Relaxed structures: SrMg2Ir2

The outermost plane of Ir on both faces of a (100) film of SrMg2Ir2 was replaced by Co, Ru or Rh. The film has 25 atoms in its cell. They relaxed, at the in-plane lattice that an earlier step gave it.

A (100) film of SrMg2Ir2, about 11 Å thick (on the ordered crystal's own axes), relaxed in PBEsol:
25
Lattice="10.9269 0 0 0 4.369 0 0 0 21.7291" pbc="T T F"
Mg 2.486 0 6.409
Mg 8.44 0 6.409
Ir 1.198 2.184 6.662
Sr 5.463 2.184 6.74
Ir 9.729 2.184 6.662
Ir 4.257 0 8.52
Ir 6.67 0 8.52
Sr 0 0 8.715
Mg 2.707 2.184 8.726
Mg 8.22 2.184 8.726
Mg 2.765 0 10.865
Mg 8.162 0 10.865
Ir 1.222 2.184 10.865
Sr 5.463 2.184 10.865
Ir 9.705 2.184 10.865
Sr 0 0 13.014
Mg 2.707 2.184 13.004
Mg 8.22 2.184 13.004
Ir 4.257 0 13.209
Ir 6.67 0 13.209
Sr 5.463 2.184 14.989
Ir 1.198 2.184 15.067
Ir 9.729 2.184 15.067
Mg 2.486 0 15.32
Mg 8.44 0 15.32

A (100) film of SrMg2Ir2, about 11 Å thick (on the ordered crystal's own axes), relaxed in r2SCAN:
25
Lattice="10.9269 0 0 0 4.369 0 0 0 21.7291" pbc="T T F"
Mg 2.48 0 6.378
Mg 8.447 0 6.378
Ir 1.203 2.184 6.629
Ir 9.724 2.184 6.629
Sr 5.463 2.184 6.673
Ir 4.255 0 8.494
Ir 6.672 0 8.494
Sr 0 0 8.7
Mg 2.703 2.184 8.706
Mg 8.224 2.184 8.706
Mg 2.768 0 10.865
Mg 8.159 0 10.865
Ir 1.23 2.184 10.865
Sr 5.463 2.184 10.865
Ir 9.697 2.184 10.865
Sr 0 0 13.029
Mg 2.703 2.184 13.023
Mg 8.224 2.184 13.023
Ir 4.255 0 13.235
Ir 6.672 0 13.235
Ir 1.203 2.184 15.1
Sr 5.463 2.184 15.056
Ir 9.724 2.184 15.1
Mg 2.48 0 15.351
Mg 8.447 0 15.351

A (100) film of SrMg2Ir2, about 11 Å thick (on the ordered crystal's own axes), with Co for the outermost Ir, spin-polarized, relaxed in PBEsol:
25
Lattice="10.9269 0 0 0 4.369 0 0 0 21.9742" pbc="T T F"
Mg 2.489 0 6.695
Mg 8.438 0 6.695
Co 1.034 2.184 6.733
Co 9.893 2.184 6.733
Sr 5.463 2.184 6.889
Ir 4.244 0 8.683
Ir 6.683 0 8.683
Mg 2.708 2.184 8.825
Mg 8.219 2.184 8.825
Sr 0 0 8.976
Mg 2.786 0 10.987
Mg 8.141 0 10.987
Ir 1.219 2.184 10.987
Sr 5.463 2.184 10.987
Ir 9.708 2.184 10.987
Sr 0 0 12.998
Mg 2.708 2.184 13.149
Mg 8.219 2.184 13.149
Ir 4.244 0 13.291
Ir 6.683 0 13.291
Sr 5.463 2.184 15.085
Co 1.034 2.184 15.241
Co 9.893 2.184 15.241
Mg 2.489 0 15.279
Mg 8.438 0 15.279

A (100) film of SrMg2Ir2, about 11 Å thick (on the ordered crystal's own axes), with Co for the outermost Ir, spin-polarized, relaxed in r2SCAN:
25
Lattice="10.9269 0 0 0 4.369 0 0 0 21.9742" pbc="T T F"
Co 1.063 2.184 6.545
Co 9.863 2.184 6.545
Mg 2.578 0 6.657
Mg 8.349 0 6.657
Sr 5.463 2.184 6.838
Ir 4.238 0 8.688
Ir 6.688 0 8.688
Mg 2.707 2.184 8.802
Mg 8.22 2.184 8.802
Sr 0 0 8.952
Mg 2.778 0 10.987
Mg 8.149 0 10.987
Ir 1.221 2.184 10.987
Sr 5.463 2.184 10.987
Ir 9.706 2.184 10.987
Sr 0 0 13.022
Mg 2.707 2.184 13.173
Mg 8.22 2.184 13.173
Ir 4.238 0 13.286
Ir 6.688 0 13.286
Sr 5.463 2.184 15.137
Mg 2.578 0 15.317
Mg 8.349 0 15.317
Co 1.063 2.184 15.429
Co 9.863 2.184 15.429

A (100) film of SrMg2Ir2, about 11 Å thick (on the ordered crystal's own axes), with Ru for the outermost Ir, spin-polarized, relaxed in PBEsol:
25
Lattice="10.9269 0 0 0 4.369 0 0 0 21.9742" pbc="T T F"
Mg 2.553 0 6.641
Mg 8.374 0 6.641
Ru 1.105 2.184 6.631
Ru 9.822 2.184 6.631
Sr 5.463 2.184 6.883
Ir 4.253 0 8.679
Ir 6.673 0 8.679
Mg 2.693 2.184 8.825
Mg 8.233 2.184 8.825
Sr 0 0 8.919
Mg 2.775 0 10.987
Mg 8.152 0 10.987
Ir 1.223 2.184 10.987
Sr 5.463 2.184 10.987
Ir 9.704 2.184 10.987
Sr 0 0 13.056
Mg 2.693 2.184 13.149
Mg 8.233 2.184 13.149
Ir 4.253 0 13.295
Ir 6.673 0 13.295
Sr 5.463 2.184 15.091
Mg 2.553 0 15.333
Mg 8.374 0 15.333
Ru 1.105 2.184 15.343
Ru 9.822 2.184 15.343

A (100) film of SrMg2Ir2, about 11 Å thick (on the ordered crystal's own axes), with Ru for the outermost Ir, spin-polarized, relaxed in r2SCAN:
25
Lattice="10.9269 0 0 0 4.369 0 0 0 21.9742" pbc="T T F"
Ru 1.123 2.184 6.481
Ru 9.804 2.184 6.481
Mg 2.579 0 6.658
Mg 8.348 0 6.658
Sr 5.463 2.184 6.844
Ir 4.247 0 8.694
Ir 6.68 0 8.694
Mg 2.677 2.184 8.784
Mg 8.25 2.184 8.784
Sr 0 0 8.879
Mg 2.759 0 10.987
Mg 8.168 0 10.987
Ir 1.221 2.184 10.987
Sr 5.463 2.184 10.987
Ir 9.706 2.184 10.987
Sr 0 0 13.095
Mg 2.677 2.184 13.19
Mg 8.25 2.184 13.19
Ir 4.247 0 13.28
Ir 6.68 0 13.28
Sr 5.463 2.184 15.13
Mg 2.579 0 15.316
Mg 8.348 0 15.316
Ru 1.123 2.184 15.493
Ru 9.804 2.184 15.493

A (100) film of SrMg2Ir2, about 11 Å thick (on the ordered crystal's own axes), with Rh for the outermost Ir, relaxed in PBEsol:
25
Lattice="10.9269 0 0 0 4.369 0 0 0 21.9742" pbc="T T F"
Mg 2.479 0 6.589
Mg 8.448 0 6.589
Rh 1.216 2.184 6.805
Rh 9.711 2.184 6.805
Sr 5.463 2.184 6.867
Ir 4.252 0 8.649
Ir 6.674 0 8.649
Mg 2.714 2.184 8.848
Mg 8.213 2.184 8.848
Sr 0 0 8.893
Mg 2.773 0 10.987
Mg 8.153 0 10.987
Ir 1.223 2.184 10.987
Sr 5.463 2.184 10.987
Ir 9.704 2.184 10.987
Sr 0 0 13.081
Mg 2.714 2.184 13.126
Mg 8.213 2.184 13.126
Ir 4.252 0 13.325
Ir 6.674 0 13.325
Sr 5.463 2.184 15.107
Rh 1.216 2.184 15.169
Rh 9.711 2.184 15.169
Mg 2.479 0 15.385
Mg 8.448 0 15.385

A (100) film of SrMg2Ir2, about 11 Å thick (on the ordered crystal's own axes), with Rh for the outermost Ir, relaxed in r2SCAN:
25
Lattice="10.9269 0 0 0 4.369 0 0 0 21.9742" pbc="T T F"
Mg 2.482 0 6.563
Mg 8.445 0 6.563
Rh 1.224 2.184 6.752
Sr 5.463 2.184 6.805
Rh 9.703 2.184 6.752
Ir 4.25 0 8.63
Ir 6.677 0 8.63
Mg 2.704 2.184 8.822
Mg 8.223 2.184 8.822
Sr 0 0 8.869
Mg 2.771 0 10.987
Mg 8.156 0 10.987
Ir 1.228 2.184 10.987
Sr 5.463 2.184 10.987
Ir 9.698 2.184 10.987
Sr 0 0 13.105
Mg 2.704 2.184 13.153
Mg 8.223 2.184 13.153
Ir 4.25 0 13.344
Ir 6.677 0 13.344
Rh 1.224 2.184 15.222
Sr 5.463 2.184 15.169
Rh 9.703 2.184 15.222
Mg 2.482 0 15.411
Mg 8.445 0 15.411
